Relaxed structures: Mn2IrCoGe2

Biaxial strain was applied to Mn2IrCoGe2 in the (0001) plane. Positive strain is tensile. The atoms and the rest of the lattice relaxed, so that the only stress is the imposed one.

Mn2IrCoGe2 (P-6m2), -2% biaxial strain in the (0001) plane, spin-polarized, relaxed in PBEsol:
{"group": "P-6m2", "cell": {"a": 4.065, "c": 5.242}, "sites": [["Co", "1b", 0, 0, 0.5], ["Ge", "1a", 0, 0, 0], ["Ge", "1d", "1/3", "2/3", 0.5], ["Ir", "1c", "1/3", "2/3", 0], ["Mn", "2i", "2/3", "1/3", 0.2622]]}

Mn2IrCoGe2 (P-6m2), -1% biaxial strain in the (0001) plane, spin-polarized, relaxed in PBEsol:
{"group": "P-6m2", "cell": {"a": 4.107, "c": 5.203}, "sites": [["Co", "1b", 0, 0, 0.5], ["Ge", "1a", 0, 0, 0], ["Ge", "1d", "1/3", "2/3", 0.5], ["Ir", "1c", "1/3", "2/3", 0], ["Mn", "2i", "2/3", "1/3", 0.2608]]}

Mn2IrCoGe2 (P-6m2), +1% biaxial strain in the (0001) plane, spin-polarized, relaxed in PBEsol:
{"group": "P-6m2", "cell": {"a": 4.19, "c": 5.142}, "sites": [["Co", "1b", 0, 0, 0.5], ["Ge", "1a", 0, 0, 0], ["Ge", "1d", "1/3", "2/3", 0.5], ["Ir", "1c", "1/3", "2/3", 0], ["Mn", "2i", "2/3", "1/3", 0.2581]]}

Mn2IrCoGe2 (P-6m2), +2% biaxial strain in the (0001) plane, spin-polarized, relaxed in PBEsol:
{"group": "P-6m2", "cell": {"a": 4.231, "c": 5.119}, "sites": [["Co", "1b", 0, 0, 0.5], ["Ge", "1a", 0, 0, 0], ["Ge", "1d", "1/3", "2/3", 0.5], ["Ir", "1c", "1/3", "2/3", 0], ["Mn", "2i", "2/3", "1/3", 0.257]]}

Mn2IrCoGe2 (P-6m2), +2% biaxial strain in the (0001) plane, other dimensions held, spin-polarized, relaxed in PBEsol:
{"group": "P-6m2", "cell": {"a": 4.231, "c": 5.17}, "sites": [["Co", "1b", 0, 0, 0.5], ["Ge", "1a", 0, 0, 0], ["Ge", "1d", "1/3", "2/3", 0.5], ["Ir", "1c", "1/3", "2/3", 0], ["Mn", "2i", "2/3", "1/3", 0.2571]]}
